Relaxed structures: PdS

In PdS, one S atom in 16 was replaced by P or Se. All runs used one cell of 32 atoms, in which the atoms and the lattice relaxed.

PdS (P42/m), relaxed in PBE (Quantum ESPRESSO):
{"group": "P4_2/m", "cell": {"a": 6.521, "c": 6.678}, "sites": [["Pd", "2c", 0, 0.5, 0], ["Pd", "2e", 0, 0, 0.25], ["Pd", "4j", 0.2571, 0.4695, 0.5], ["S", "8k", 0.1934, 0.6926, 0.2277]]}

P substituting for S in PdS (P42/m), 1 in 16, relaxed in PBE (Quantum ESPRESSO):
32
Lattice="6.5306 6.5441 -0.001 6.4581 -6.4717 0.0349 0.0187 6.5265 -6.7395" pbc="T T T"
Pd 3.442 4.866 -6.717
Pd 9.995 4.905 -6.707
Pd 6.668 9.736 -6.723
S 7.719 2.043 -5.189
S 5.236 4.566 -5.182
S 11.757 4.567 -5.161
S 7.798 8.534 -5.106
Pd 6.459 0.042 -5.006
Pd 6.499 6.572 -5.044
S 4.47 1.316 -4.884
S 2.004 5.272 -4.878
S 8.519 5.327 -4.908
S 4.491 7.822 -4.905
Pd 4.827 3.104 -3.352
Pd 8.196 3.468 -3.367
Pd 9.771 6.569 -3.361
Pd 9.718 0.079 -3.325
Pd 11.289 3.132 -3.339
Pd 1.684 3.482 -3.337
S 8.512 -1.197 -1.778
S 4.492 1.314 -1.839
S 10.962 1.347 -1.803
S 8.526 5.284 -1.833
Pd 6.512 0.089 -1.679
Pd 6.524 6.536 -1.675
P 7.783 2.013 -1.637
S 5.206 -1.968 -1.512
S 1.252 2.007 -1.532
S 5.331 4.495 -1.503
Pd 6.455 -3.218 0.026
Pd 3.04 1.688 -0.003
Pd 9.477 1.825 -0.015

Se substituting for S in PdS (P42/m), 1 in 16, relaxed in PBE (Quantum ESPRESSO):
32
Lattice="6.5232 6.5439 -0.0041 6.5376 -6.5583 0.0007 -0.0054 6.5536 -6.7015" pbc="T T T"
Pd 9.643 8.223 -6.669
Pd 6.492 9.86 -6.664
S 7.803 2.02 -5.194
S 5.266 4.528 -5.177
S 7.785 8.57 -5.186
S 11.767 4.554 -5.14
Pd 6.544 0.002 -4.993
Pd 6.517 6.557 -5.047
S 2.003 5.275 -4.875
S 8.536 5.335 -4.911
S 4.505 7.804 -4.882
S 4.558 1.273 -4.841
Pd 3.271 0.018 -3.35
Pd 1.679 3.465 -3.351
Pd 8.23 3.524 -3.424
Pd 3.258 6.533 -3.353
Pd 11.357 3.045 -3.349
Pd 4.867 3.073 -3.332
S 8.535 -1.295 -1.832
S 4.528 1.25 -1.817
S 11.058 1.235 -1.826
S 8.536 5.286 -1.845
Pd 6.495 -0.079 -1.695
Pd 6.528 6.543 -1.683
Se 7.799 2.001 -1.556
S 5.239 -2.069 -1.521
S 1.26 2.01 -1.53
S 5.262 4.542 -1.512
Pd 6.526 -3.297 -0.006
Pd 3.455 -1.708 -0.001
Pd 9.994 -1.669 -0.005
Pd 3.064 1.673 -0.007
